YScHf2Ag2 (P-1)

YScHf2Ag2 was derived from ScHfAg (Cmcm) by replacing 50% of the Sc by Y in an ordered pattern.

The geometry is from r2SCAN (our DFT code, 500 eV cutoff) under symmetry constraints. Values from the hybrid HSE06 (our DFT code), PBEsol (our DFT code) and the machine-learned potential PET-MAD-S 1.6 follow a separate relaxation.

Computing times, on virtual CPUs of a shared AMD EPYC server
Method | k-points | One run
r2SCAN (our DFT code) | 6×6×4 | 2.2 min on 2 CPUs
PBEsol (our DFT code) | 6×6×4 | 2 min on 2 CPUs
MS-PBEl (VASP) | 6×6×4 | not given
r2SCAN+SOC (our DFT code) | 6×6×4 | 4.6 min on 8 CPUs
HSE06 (our DFT code) | 6×6×4 | 87 s on 12 CPUs
HSEsol (our DFT code) | 6×6×4 | 92 s on 12 CPUs
PET-MAD-S 1.6 | n/a | under 1 s on 1 CPU
One run is the wall time to compute the 12-atom cell from scratch, at fixed geometry with those k-points, plus any analysis of its bands, orbitals and charges, which differs between methods.

HSE06 tends to make a metal's bands too wide and its moments too large, so a GGA is often nearer to measurement. The density of states is a broadened average over interpolated bands, and can be 20% or more from the value at the Fermi level itself.

Triclinic, P-1 (No. 2), with a = 6.021 Å, b = 6.021 Å, c = 8.096 Å, α = 97.3°, β = 95.6°, γ = 113.4°
Y 2i (0.177, 0.914, 0.184)
Sc 2i (0.682, 0.416, 0.194)
Ag 2i (0.340, 0.112, 0.861), 2i (0.183, 0.409, 0.139)
Hf 2i (0.013, 0.761, 0.550), 2i (0.509, 0.265, 0.546)

Property | r2SCAN | HSE06 | PBEsol | PET-MAD-S 1.6
Formation energy (eV/atom) | −0.114 | −0.111 | −0.140 | −0.127
Volume per atom (Å³) | 21.98 | 22.36 | 21.17 | 22.02
Bulk modulus (GPa) | n/a | n/a | 87 | 76
Density of states within 0.4 eV of E_F (states/eV per atom) | 0.80 | 0.62 | 0.86 | n/a
Shear modulus (GPa) | n/a | n/a | 32 | 29
Debye temperature from elasticity (K) | n/a | n/a | 224 | 214

It has no band gap in r2SCAN. It has none in HSE06 or HSEsol either.

At 0 K, r2SCAN finds no imaginary vibration at the zone centre. Its r2SCAN energy of mixing from ScHfAg and YHfAg in the Cmcm structure is +11 meV/atom.